Crystal record: ThSe2Cl2 (C2/m)

The starting structure is a calculated one from the Open Quantum Materials Database.

The geometry is from r2SCAN+D3(BJ) (our DFT code, 500 eV cutoff) under symmetry constraints. Values from the hybrid HSE06+D3(BJ) (our DFT code) and rVV10 (our DFT code) follow a separate relaxation.

Computing times, on virtual CPUs of a shared AMD EPYC server
Method | k-points | One run
r2SCAN+D3(BJ) (our DFT code) | 4×4×4 | 69 s on 1 CPU
rVV10 (our DFT code) | 4×4×4 | 34 s on 1 CPU
r2SCAN+rVV10 (VASP) | 4×4×4 | not given
DD-r2SCANH (our DFT code) | 2×2×2 | 78 s on 1 CPU
HSE06+D3(BJ) (our DFT code) | 3×3×3 | 53 s on 2 CPUs
One run is the wall time to compute the 10-atom cell from scratch, at fixed geometry with those k-points, plus any analysis of its bands, orbitals and charges, which differs between methods. One run of DD-r2SCANH (our DFT code) leaves out the run for its permittivity. Semilocal runs correct the energies, forces and stresses of HSE06+D3(BJ) (our DFT code) for a coarse k-mesh, and a single run's time leaves them out.

Spin-orbit coupling is left out of the properties listed below, though the crystal holds Th. HSE06+D3(BJ) (our DFT code): In tests on layered crystals, this functional made a layer's own lattice about 1% too small, and put the layers about 3% too close. The HSE06+D3(BJ) k-mesh is coarse, which can put its gap about 0.05 eV off.

The crystal is monoclinic (C2/m). Its primitive cell in extended XYZ format, in Å:
10
Lattice="3.4727 -6.6756 -0.004 3.4727 6.6756 -0.004 -2.426 0 6.3882" pbc="T T T"
Cl 4.783 -2.838 1.59
Cl -0.264 2.838 4.791
Cl -0.264 -2.838 4.791
Cl 4.783 2.838 1.59
Se 0.169 0 2.232
Se 4.35 0 4.149
Se 2.07 0 0.826
Se 2.449 0 5.554
Th 3.473 -4.704 -0.004
Th 3.473 4.704 -0.004

Property | Method and value
Band gap (eV) | r2SCAN+D3(BJ) gives 1.34, HSE06+D3(BJ) gives 1.78, rVV10 gives 0.70
Formation energy (eV/atom) | r2SCAN+D3(BJ) gives −1.901, rVV10 gives −1.725
Volume per atom (Å³) | r2SCAN+D3(BJ) gives 29.61, HSE06+D3(BJ) gives 28.03, rVV10 gives 29.60
Bulk modulus (GPa) | HSE06+D3(BJ) gives 25, rVV10 gives 23
Harmonic-mean electron mass (m_e) | r2SCAN+D3(BJ) gives 0.456, HSE06+D3(BJ) gives 0.383, rVV10 gives 0.370

In r2SCAN+D3(BJ) the gap is indirect; the valence edge is mainly Se p; the conduction edge is mainly Se p. The hybrid DD-r2SCANH in our DFT code disagrees on the band gap, giving 2.65 eV.

At 0 K, r2SCAN+D3(BJ) finds no imaginary vibration at the zone centre.